Relaxed structures: CaInGe

One point defect at a time was put into CaInGe: Ca vacancy (next to 6 Ge); In vacancy; Ca-on-In antisite. The perfect cell has 36 atoms. Its lattice was held, and the atoms relaxed.

CaInGe (P63/mmc), relaxed in r2SCAN:
{"group": "P6_3/mmc", "cell": {"a": 4.464, "c": 17.587}, "sites": [["Ca", "2a", 0, 0, 0], ["Ca", "2b", 0, 0, 0.25], ["Ge", "4f", "1/3", "2/3", 0.6025], ["In", "4f", "1/3", "2/3", 0.1514]]}

CaInGe (P63/mmc), relaxed in PBEsol:
{"group": "P6_3/mmc", "cell": {"a": 4.474, "c": 16.925}, "sites": [["Ca", "2a", 0, 0, 0], ["Ca", "2b", 0, 0, 0.25], ["Ge", "4f", "1/3", "2/3", 0.1016], ["In", "4f", "1/3", "2/3", 0.6508]]}

A neutral Ca vacancy (next to 6 Ge) in CaInGe (P63/mmc), 36-atom cell, relaxed in r2SCAN:
{"group": "P-31m", "cell": {"a": 7.731, "c": 17.587}, "sites": [["Ca", "1b", 0, 0, 0.5], ["Ca", "2c", "1/3", "2/3", 0], ["Ca", "2d", "1/3", "2/3", 0.5], ["Ca", "2e", 0, 0, 0.2473], ["Ca", "4h", "1/3", "2/3", 0.2473], ["Ge", "6k", 0, 0.3335, 0.3965], ["Ge", "6k", 0, 0.3336, 0.1037], ["In", "6k", 0, 0.3324, 0.8546], ["In", "6k", 0, 0.333, 0.6518]]}

A neutral Ca vacancy (next to 6 Ge) in CaInGe (P63/mmc), 36-atom cell, relaxed in PBEsol:
{"group": "P-31m", "cell": {"a": 7.75, "c": 16.925}, "sites": [["Ca", "1b", 0, 0, 0.5], ["Ca", "2c", "1/3", "2/3", 0], ["Ca", "2d", "1/3", "2/3", 0.5], ["Ca", "2e", 0, 0, 0.244], ["Ca", "4h", "1/3", "2/3", 0.2468], ["Ge", "6k", 0, 0.3296, 0.0986], ["Ge", "6k", 0, 0.3341, 0.3977], ["In", "6k", 0, 0.3319, 0.6527], ["In", "6k", 0, 0.3355, 0.8565]]}

A neutral In vacancy in CaInGe (P63/mmc), 36-atom cell, relaxed in r2SCAN:
{"group": "P31m", "cell": {"a": 7.731, "c": 17.587}, "sites": [["Ca", "3c", 0, 0.6643, 0.5043], ["Ca", "3c", 0, 0.6668, 0.2477], ["Ca", "3c", 0, 0.672, 0.9903], ["Ca", "3c", 0, 0.709, 0.7661], ["Ge", "1a", 0, 0, 0.1012], ["Ge", "1a", 0, 0, 0.3964], ["Ge", "2b", "1/3", "2/3", 0.0997], ["Ge", "2b", "1/3", "2/3", 0.3965], ["Ge", "3c", 0, 0.3196, 0.8842], ["Ge", "3c", 0, 0.339, 0.6068], ["In", "1a", 0, 0, 0.6366], ["In", "2b", "1/3", "2/3", 0.6634], ["In", "2b", "1/3", "2/3", 0.856], ["In", "3c", 0, 0.3331, 0.3496], ["In", "3c", 0, 0.3342, 0.1461]]}

A neutral In vacancy in CaInGe (P63/mmc), 36-atom cell, relaxed in PBEsol:
{"group": "P31m", "cell": {"a": 7.75, "c": 16.925}, "sites": [["Ca", "3c", 0, 0.6625, 0.5034], ["Ca", "3c", 0, 0.6656, 0.2478], ["Ca", "3c", 0, 0.6695, 0.9921], ["Ca", "3c", 0, 0.7101, 0.7652], ["Ge", "1a", 0, 0, 0.0984], ["Ge", "1a", 0, 0, 0.3998], ["Ge", "2b", "1/3", "2/3", 0.0983], ["Ge", "2b", "1/3", "2/3", 0.3979], ["Ge", "3c", 0, 0.3185, 0.886], ["Ge", "3c", 0, 0.3395, 0.605], ["In", "1a", 0, 0, 0.6329], ["In", "2b", "1/3", "2/3", 0.6642], ["In", "2b", "1/3", "2/3", 0.8565], ["In", "3c", 0, 0.3321, 0.3495], ["In", "3c", 0, 0.3331, 0.1462]]}

A neutral Ca-on-In antisite in CaInGe (P63/mmc), 36-atom cell, relaxed in r2SCAN:
{"group": "P31m", "cell": {"a": 7.731, "c": 17.587}, "sites": [["Ca", "1a", 0, 0, 0.9197], ["Ca", "3c", 0, 0.6152, 0.9989], ["Ca", "3c", 0, 0.6553, 0.2493], ["Ca", "3c", 0, 0.6653, 0.5021], ["Ca", "3c", 0, 0.705, 0.7557], ["Ge", "1a", 0, 0, 0.0912], ["Ge", "1a", 0, 0, 0.4006], ["Ge", "2b", "1/3", "2/3", 0.1077], ["Ge", "2b", "1/3", "2/3", 0.3929], ["Ge", "3c", 0, 0.3387, 0.6007], ["Ge", "3c", 0, 0.3399, 0.878], ["In", "1a", 0, 0, 0.6385], ["In", "2b", "1/3", "2/3", 0.6559], ["In", "2b", "1/3", "2/3", 0.8408], ["In", "3c", 0, 0.3221, 0.1518], ["In", "3c", 0, 0.3267, 0.3486]]}

A neutral Ca-on-In antisite in CaInGe (P63/mmc), 36-atom cell, relaxed in PBEsol:
{"group": "P31m", "cell": {"a": 7.75, "c": 16.925}, "sites": [["Ca", "1a", 0, 0, 0.916], ["Ca", "3c", 0, 0.6223, 0.9996], ["Ca", "3c", 0, 0.6574, 0.25], ["Ca", "3c", 0, 0.6644, 0.5009], ["Ca", "3c", 0, 0.7019, 0.7544], ["Ge", "1a", 0, 0, 0.0932], ["Ge", "1a", 0, 0, 0.4023], ["Ge", "2b", "1/3", "2/3", 0.1077], ["Ge", "2b", "1/3", "2/3", 0.3955], ["Ge", "3c", 0, 0.3384, 0.5982], ["Ge", "3c", 0, 0.3403, 0.8792], ["In", "1a", 0, 0, 0.6373], ["In", "2b", "1/3", "2/3", 0.6545], ["In", "2b", "1/3", "2/3", 0.8417], ["In", "3c", 0, 0.3239, 0.1523], ["In", "3c", 0, 0.3277, 0.3495]]}
